Relaxed structures: MgSiP2

In MgSiP2, one Si atom in 10 was replaced by Fe, Pb or Bi. All runs used one cell of 40 atoms, in which the atoms and the lattice relaxed.

MgSiP2 (I-42d), relaxed in SOGGA (VASP):
{"group": "I-42d", "cell": {"a": 5.747, "c": 9.941}, "sites": [["Mg", "4a", 0, 0, 0], ["P", "8d", 0.2068, 0.75, 0.625], ["Si", "4b", 0, 0, 0.5]]}

MgSiP2 (I-42d), relaxed in r2SCAN+rVV10 (our DFT code):
{"group": "I-42d", "cell": {"a": 5.718, "c": 10.142}, "sites": [["Mg", "4a", 0, 0, 0], ["P", "8d", 0.2075, 0.75, 0.625], ["Si", "4b", 0, 0, 0.5]]}

Fe substituting for Si in MgSiP2 (I-42d), 1 in 10, relaxed in HSE06 (our DFT code):
{"group": "I-4", "cell": {"a": 12.749, "c": 10.188}, "sites": [["Fe", "2a", 0, 0, 0], ["Mg", "2b", 0, 0, 0.5], ["Mg", "2c", 0, 0.5, 0.25], ["Mg", "8g", 0.0987, 0.1974, 0.7545], ["Mg", "8g", 0.0998, 0.7008, 0.9969], ["P", "8g", 0.0328, 0.3571, 0.6273], ["P", "8g", 0.042, 0.8327, 0.3753], ["P", "8g", 0.0603, 0.8738, 0.8791], ["P", "8g", 0.0664, 0.3418, 0.1236], ["P", "8g", 0.2337, 0.7586, 0.6249], ["Si", "2d", 0, 0.5, 0.75], ["Si", "8g", 0.0991, 0.2009, 0.2506], ["Si", "8g", 0.1003, 0.7002, 0.5009]]}

Fe substituting for Si in MgSiP2 (I-42d), 1 in 10, relaxed in PBEsol (our DFT code):
{"group": "I-4", "cell": {"a": 12.781, "c": 10.074}, "sites": [["Fe", "2a", 0, 0, 0], ["Mg", "2b", 0, 0, 0.5], ["Mg", "2c", 0, 0.5, 0.25], ["Mg", "8g", 0.0976, 0.196, 0.7573], ["Mg", "8g", 0.1003, 0.7001, 0.9933], ["P", "8g", 0.0318, 0.3558, 0.629], ["P", "8g", 0.0425, 0.8328, 0.3755], ["P", "8g", 0.0613, 0.8759, 0.8813], ["P", "8g", 0.0654, 0.3418, 0.1221], ["P", "8g", 0.235, 0.7586, 0.6252], ["Si", "2d", 0, 0.5, 0.75], ["Si", "8g", 0.0986, 0.2016, 0.2508], ["Si", "8g", 0.1011, 0.7005, 0.5013]]}

Fe substituting for Si in MgSiP2 (I-42d), 1 in 10, relaxed in r2SCAN (our DFT code):
{"group": "I-4", "cell": {"a": 12.754, "c": 10.206}, "sites": [["Fe", "2a", 0, 0, 0], ["Mg", "2b", 0, 0, 0.5], ["Mg", "2c", 0, 0.5, 0.25], ["Mg", "8g", 0.0985, 0.1973, 0.7542], ["Mg", "8g", 0.0998, 0.701, 0.9965], ["P", "8g", 0.0328, 0.357, 0.6272], ["P", "8g", 0.0421, 0.8327, 0.3756], ["P", "8g", 0.0601, 0.8742, 0.8791], ["P", "8g", 0.0661, 0.3417, 0.1236], ["P", "8g", 0.234, 0.7582, 0.625], ["Si", "2d", 0, 0.5, 0.75], ["Si", "8g", 0.0992, 0.2009, 0.2508], ["Si", "8g", 0.1005, 0.7, 0.5008]]}

Fe substituting for Si in MgSiP2 (I-42d), 1 in 10, relaxed in SOGGA (VASP):
{"group": "I-4", "cell": {"a": 12.82, "c": 9.911}, "sites": [["Fe", "2a", 0, 0, 0], ["Mg", "2b", 0, 0, 0.5], ["Mg", "2c", 0, 0.5, 0.25], ["Mg", "8g", 0.0971, 0.1949, 0.7604], ["Mg", "8g", 0.1008, 0.6989, 0.9901], ["P", "8g", 0.0304, 0.3546, 0.6311], ["P", "8g", 0.0428, 0.8327, 0.3753], ["P", "8g", 0.063, 0.8763, 0.8823], ["P", "8g", 0.0651, 0.3421, 0.1205], ["P", "8g", 0.2357, 0.7592, 0.6253], ["Si", "2d", 0, 0.5, 0.75], ["Si", "8g", 0.0981, 0.2026, 0.2507], ["Si", "8g", 0.1018, 0.701, 0.5018]]}

Fe substituting for Si in MgSiP2 (I-42d), 1 in 10, relaxed in r2SCAN+rVV10 (our DFT code):
{"group": "I-4", "cell": {"a": 12.744, "c": 10.157}, "sites": [["Fe", "2a", 0, 0, 0], ["Mg", "2b", 0, 0, 0.5], ["Mg", "2c", 0, 0.5, 0.25], ["Mg", "8g", 0.0984, 0.1971, 0.7547], ["Mg", "8g", 0.0999, 0.7008, 0.9961], ["P", "8g", 0.0328, 0.3568, 0.6275], ["P", "8g", 0.0422, 0.8328, 0.3755], ["P", "8g", 0.0603, 0.8742, 0.8794], ["P", "8g", 0.0659, 0.3418, 0.1233], ["P", "8g", 0.2342, 0.7583, 0.6251], ["Si", "2d", 0, 0.5, 0.75], ["Si", "8g", 0.0991, 0.201, 0.2507], ["Si", "8g", 0.1005, 0.7001, 0.5009]]}

Pb substituting for Si in MgSiP2 (I-42d), 1 in 10, relaxed in HSE06 (our DFT code):
{"group": "I-4", "cell": {"a": 12.819, "c": 10.362}, "sites": [["Mg", "2a", 0, 0, 0], ["Mg", "2d", 0, 0.5, 0.75], ["Mg", "8g", 0.0966, 0.3022, 0.4977], ["Mg", "8g", 0.1036, 0.7985, 0.2374], ["P", "8g", 0.0305, 0.6389, 0.1221], ["P", "8g", 0.0386, 0.1694, 0.8793], ["P", "8g", 0.0615, 0.1483, 0.3525], ["P", "8g", 0.0674, 0.6598, 0.6285], ["P", "8g", 0.238, 0.2456, 0.1187], ["Pb", "2b", 0, 0, 0.5], ["Si", "2c", 0, 0.5, 0.25], ["Si", "8g", 0.1018, 0.3022, 0.9989], ["Si", "8g", 0.1047, 0.7962, 0.7586]]}

Pb substituting for Si in MgSiP2 (I-42d), 1 in 10, relaxed in PBEsol (our DFT code):
{"group": "I-4", "cell": {"a": 12.845, "c": 10.274}, "sites": [["Mg", "2a", 0, 0, 0], ["Mg", "2d", 0, 0.5, 0.75], ["Mg", "8g", 0.096, 0.3018, 0.4974], ["Mg", "8g", 0.1046, 0.7986, 0.2351], ["P", "8g", 0.0307, 0.6386, 0.1218], ["P", "8g", 0.0381, 0.1696, 0.8802], ["P", "8g", 0.0608, 0.149, 0.3502], ["P", "8g", 0.0673, 0.6599, 0.629], ["P", "8g", 0.2386, 0.2462, 0.1181], ["Pb", "2b", 0, 0, 0.5], ["Si", "2c", 0, 0.5, 0.25], ["Si", "8g", 0.1019, 0.3025, 0.9989], ["Si", "8g", 0.1051, 0.7962, 0.7593]]}

Pb substituting for Si in MgSiP2 (I-42d), 1 in 10, relaxed in r2SCAN (our DFT code):
{"group": "I-4", "cell": {"a": 12.828, "c": 10.382}, "sites": [["Mg", "2a", 0, 0, 0], ["Mg", "2d", 0, 0.5, 0.75], ["Mg", "8g", 0.0966, 0.3022, 0.4977], ["Mg", "8g", 0.1037, 0.7985, 0.2374], ["P", "8g", 0.0306, 0.6389, 0.1221], ["P", "8g", 0.0387, 0.1693, 0.8793], ["P", "8g", 0.0617, 0.149, 0.3518], ["P", "8g", 0.0673, 0.6598, 0.6285], ["P", "8g", 0.2383, 0.2458, 0.1185], ["Pb", "2b", 0, 0, 0.5], ["Si", "2c", 0, 0.5, 0.25], ["Si", "8g", 0.1018, 0.3022, 0.9988], ["Si", "8g", 0.1048, 0.7961, 0.7588]]}

Pb substituting for Si in MgSiP2 (I-42d), 1 in 10, relaxed in SOGGA (VASP):
{"group": "I-4", "cell": {"a": 12.864, "c": 10.149}, "sites": [["Mg", "2a", 0, 0, 0], ["Mg", "2d", 0, 0.5, 0.75], ["Mg", "8g", 0.0956, 0.3014, 0.4974], ["Mg", "8g", 0.105, 0.7986, 0.2329], ["P", "8g", 0.0307, 0.6382, 0.1214], ["P", "8g", 0.0375, 0.1701, 0.881], ["P", "8g", 0.0601, 0.1487, 0.3491], ["P", "8g", 0.0675, 0.6602, 0.6296], ["P", "8g", 0.2385, 0.2465, 0.1178], ["Pb", "2b", 0, 0, 0.5], ["Si", "2c", 0, 0.5, 0.25], ["Si", "8g", 0.1019, 0.3029, 0.9989], ["Si", "8g", 0.1054, 0.7964, 0.7597]]}

Pb substituting for Si in MgSiP2 (I-42d), 1 in 10, relaxed in r2SCAN+rVV10 (our DFT code):
{"group": "I-4", "cell": {"a": 12.814, "c": 10.335}, "sites": [["Mg", "2a", 0, 0, 0], ["Mg", "2d", 0, 0.5, 0.75], ["Mg", "8g", 0.0964, 0.3021, 0.4978], ["Mg", "8g", 0.1039, 0.7985, 0.237], ["P", "8g", 0.0308, 0.6389, 0.122], ["P", "8g", 0.0386, 0.1693, 0.8795], ["P", "8g", 0.0614, 0.149, 0.3515], ["P", "8g", 0.0672, 0.6598, 0.6287], ["P", "8g", 0.2384, 0.2459, 0.1184], ["Pb", "2b", 0, 0, 0.5], ["Si", "2c", 0, 0.5, 0.25], ["Si", "8g", 0.1018, 0.3023, 0.9988], ["Si", "8g", 0.1048, 0.7962, 0.7589]]}

Bi substituting for Si in MgSiP2 (I-42d), 1 in 10, spin-polarized, relaxed in HSE06 (our DFT code):
{"group": "I-4", "cell": {"a": 12.82, "c": 10.418}, "sites": [["Bi", "2a", 0, 0, 0], ["Mg", "2b", 0, 0, 0.5], ["Mg", "2c", 0, 0.5, 0.25], ["Mg", "8g", 0.0952, 0.6973, 0.9963], ["Mg", "8g", 0.1049, 0.2018, 0.7349], ["P", "8g", 0.0299, 0.3616, 0.6218], ["P", "8g", 0.0379, 0.83, 0.3802], ["P", "8g", 0.0628, 0.8475, 0.8461], ["P", "8g", 0.0676, 0.3399, 0.1293], ["P", "8g", 0.2401, 0.7534, 0.6163], ["Si", "2d", 0, 0.5, 0.75], ["Si", "8g", 0.1023, 0.6975, 0.4987], ["Si", "8g", 0.1061, 0.2051, 0.2611]]}

Bi substituting for Si in MgSiP2 (I-42d), 1 in 10, spin-polarized, relaxed in PBEsol (our DFT code):
{"group": "I-4", "cell": {"a": 12.843, "c": 10.326}, "sites": [["Bi", "2c", 0, 0.5, 0.25], ["Mg", "2b", 0, 0, 0.5], ["Mg", "2d", 0, 0.5, 0.75], ["Mg", "8g", 0.0945, 0.8022, 0.2458], ["Mg", "8g", 0.1061, 0.2984, 0.9825], ["P", "8g", 0.0301, 0.1383, 0.8716], ["P", "8g", 0.0373, 0.6702, 0.6313], ["P", "8g", 0.0617, 0.6529, 0.0937], ["P", "8g", 0.0674, 0.1601, 0.3797], ["P", "8g", 0.2406, 0.7472, 0.8658], ["Si", "2a", 0, 0, 0], ["Si", "8g", 0.1024, 0.803, 0.7488], ["Si", "8g", 0.1065, 0.2948, 0.5117]]}

Bi substituting for Si in MgSiP2 (I-42d), 1 in 10, spin-polarized, relaxed in r2SCAN (our DFT code):
{"group": "I-4", "cell": {"a": 12.827, "c": 10.442}, "sites": [["Bi", "2a", 0, 0, 0], ["Mg", "2b", 0, 0, 0.5], ["Mg", "2c", 0, 0.5, 0.25], ["Mg", "8g", 0.0953, 0.6973, 0.9963], ["Mg", "8g", 0.105, 0.2017, 0.7352], ["P", "8g", 0.03, 0.3615, 0.6218], ["P", "8g", 0.038, 0.8301, 0.3802], ["P", "8g", 0.0629, 0.8471, 0.8456], ["P", "8g", 0.0674, 0.3399, 0.1292], ["P", "8g", 0.2402, 0.7533, 0.6162], ["Si", "2d", 0, 0.5, 0.75], ["Si", "8g", 0.1023, 0.6974, 0.4986], ["Si", "8g", 0.1061, 0.2052, 0.2612]]}

Bi substituting for Si in MgSiP2 (I-42d), 1 in 10, spin-polarized, relaxed in SOGGA (VASP):
{"group": "I-4", "cell": {"a": 12.857, "c": 10.202}, "sites": [["Bi", "2b", 0, 0, 0.5], ["Mg", "2a", 0, 0, 0], ["Mg", "2d", 0, 0.5, 0.75], ["Mg", "8g", 0.094, 0.3017, 0.4955], ["Mg", "8g", 0.1069, 0.7985, 0.2298], ["P", "8g", 0.0301, 0.6378, 0.1211], ["P", "8g", 0.0367, 0.1707, 0.8823], ["P", "8g", 0.0608, 0.1525, 0.3419], ["P", "8g", 0.0675, 0.6604, 0.6303], ["P", "8g", 0.2406, 0.2475, 0.1154], ["Si", "2c", 0, 0.5, 0.25], ["Si", "8g", 0.1024, 0.3034, 0.9989], ["Si", "8g", 0.1068, 0.795, 0.7622]]}

Bi substituting for Si in MgSiP2 (I-42d), 1 in 10, spin-polarized, relaxed in r2SCAN+rVV10 (our DFT code):
{"group": "I-4", "cell": {"a": 12.812, "c": 10.395}, "sites": [["Bi", "2a", 0, 0, 0], ["Mg", "2b", 0, 0, 0.5], ["Mg", "2c", 0, 0.5, 0.25], ["Mg", "8g", 0.095, 0.6974, 0.9964], ["Mg", "8g", 0.1053, 0.2017, 0.7346], ["P", "8g", 0.0303, 0.3615, 0.6217], ["P", "8g", 0.0379, 0.8302, 0.3804], ["P", "8g", 0.0625, 0.8469, 0.8452], ["P", "8g", 0.0673, 0.3399, 0.1294], ["P", "8g", 0.2404, 0.7531, 0.6161], ["Si", "2d", 0, 0.5, 0.75], ["Si", "8g", 0.1023, 0.6973, 0.4986], ["Si", "8g", 0.1062, 0.2051, 0.2613]]}
